Computed properties of Ta6HgSn (Pm-3)

Ta6HgSn was derived from Nb6InSn (Pm-3; itself made from Nb3Sn by substitution) by replacing In by Hg, then replacing Nb by Ta.

How was it computed?
VASP relaxed the cell in PBE, with PBE PAW potentials (Sn_d, Ta_pv, Hg), a 450 eV cutoff, Gaussian smearing of 0.1 eV. A copy was also relaxed with the machine-learned potential SevenNet-l3i5.

Computing times, on virtual CPUs of a shared server
Method | k-points | One run
PBE (VASP) | 7×7×7 | 69 s on 1 CPU
SevenNet-l3i5 | n/a | under 1 s on 1 CPU
One run is the wall time to compute the 8-atom cell from scratch, at fixed geometry with those k-points, plus any analysis of its bands, orbitals and charges, which differs between methods.

The density of states is a broadened average over interpolated bands, and can be 20% or more from the value at the Fermi level itself. The orbitals' densities at the program's own Fermi level add up to more than the PBE density of states. Two such values in three are over 10% too low, and some by half.

Where are the atoms?
data_Ta6HgSn
_symmetry_space_group_name_H-M 'Pm-3'
_symmetry_Int_Tables_number 200
_cell_length_a 5.313
_cell_length_b 5.313
_cell_length_c 5.313
_cell_angle_alpha 90
_cell_angle_beta 90
_cell_angle_gamma 90
loop_
_atom_site_label
_atom_site_fract_x
_atom_site_fract_y
_atom_site_fract_z
Ta1 0 0.2505 0.5
Hg1 0 0 0
Sn1 0.5 0.5 0.5

What does the calculation predict?
Method | Formation energy (eV/atom) | Volume per atom (Å³) | Bulk modulus (GPa) | Density of states within 0.4 eV of E_F (states/eV per atom)
PBE | 0.134 | 18.75 | n/a | 1.19
SevenNet-l3i5 | 0.071 | 18.85 | 186 | n/a

It has no band gap in PBE, and the states at the Fermi level are mainly Ta d.

What is known of its stability?
At 0 K, SevenNet-l3i5 finds no imaginary vibration in a supercell of 64 atoms. In PBE it is unstable against its elements.